Crystal record: La2Ni (I4/mcm)

The starting structure is a calculated one from the Alexandria database (agm003197795).

Method
Our DFT code relaxed the cell in r2SCAN, with our DFT code's soft PAW datasets, plane waves to 500 eV, Gaussian smearing of 0.1 eV. A copy was also relaxed with the hybrid HSE06 (our DFT code).

Computing times, on virtual CPUs of a shared AMD EPYC server
Method | k-points | One run
r2SCAN (our DFT code) | 8×8×8 | 61 s on 1 CPU
MS0 (VASP) | 8×8×8 | not given
r2SCAN+rVV10 (our DFT code) | 8×8×8 | 43 s on 1 CPU
HSE06 (our DFT code) | 7×7×7 | 37 s on 8 CPUs
HSEsol (our DFT code) | 7×7×7 | 47 s on 6 CPUs
One run is the wall time to compute the 6-atom cell from scratch, at fixed geometry with those k-points, plus any analysis of its bands, orbitals and charges, which differs between methods.

The properties listed below are for a state with no moment on Ni. The plasma energy is the unscreened one, from the bands' slopes on the Fermi surface, which was sampled on a fine grid of its own, and not on the k-mesh. It is not the plasmon's energy, which is shifted by transitions between bands. Among metals that have been measured, Drude fits to optical data mostly come within 10% of such values for simple and noble metals. They are up to about 40% lower for transition metals and their compounds, and lower still for strongly correlated ones. The mean over directions is a root mean square. The product ρλ of resistivity and mean free path follows from the Fermi surface alone, which was sampled on a fine grid of its own, and not on the k-mesh. It assumes one mean free path λ for all electrons, and gives neither ρ nor λ by itself. The smaller it is, the less resistivity a thin film's or wire's surfaces add. As a guide to real films it is rough: among metals that have been measured, fits to resistivity against thickness match it for some, and are larger for most, at times tenfold. The mean over directions is a harmonic one. HSE06 tends to make a metal's bands too wide and its moments too large, so a GGA is often nearer to measurement.

Structure
data_La2Ni
_symmetry_space_group_name_H-M 'I4/mcm'
_symmetry_Int_Tables_number 140
_cell_length_a 7.045
_cell_length_b 7.045
_cell_length_c 6.53
_cell_angle_alpha 90
_cell_angle_beta 90
_cell_angle_gamma 90
loop_
_atom_site_label
_atom_site_fract_x
_atom_site_fract_y
_atom_site_fract_z
Ni1 0 0 0.25
La1 0.3113 0.1887 0

Properties
Property | Method and value
Formation energy (eV/atom) | r2SCAN gives −0.128, HSE06 gives −0.137
Volume per atom (Å³) | r2SCAN gives 27.01, HSE06 gives 27.21
Drude plasma energy (mean over directions), in eV | r2SCAN gives 3.38
Resistivity times mean free path, ρλ (mean over directions), in 10⁻¹⁶ Ω m² | r2SCAN gives 16.6

It has no band gap in r2SCAN. It has none in HSE06 or HSEsol either. LDA in the program VASP disagrees on the volume per atom, giving 24.31 Å³.

Stability
At 0 K, PBEsol in our DFT code finds it unstable, with imaginary vibration at the zone centre (down to 32i cm⁻¹).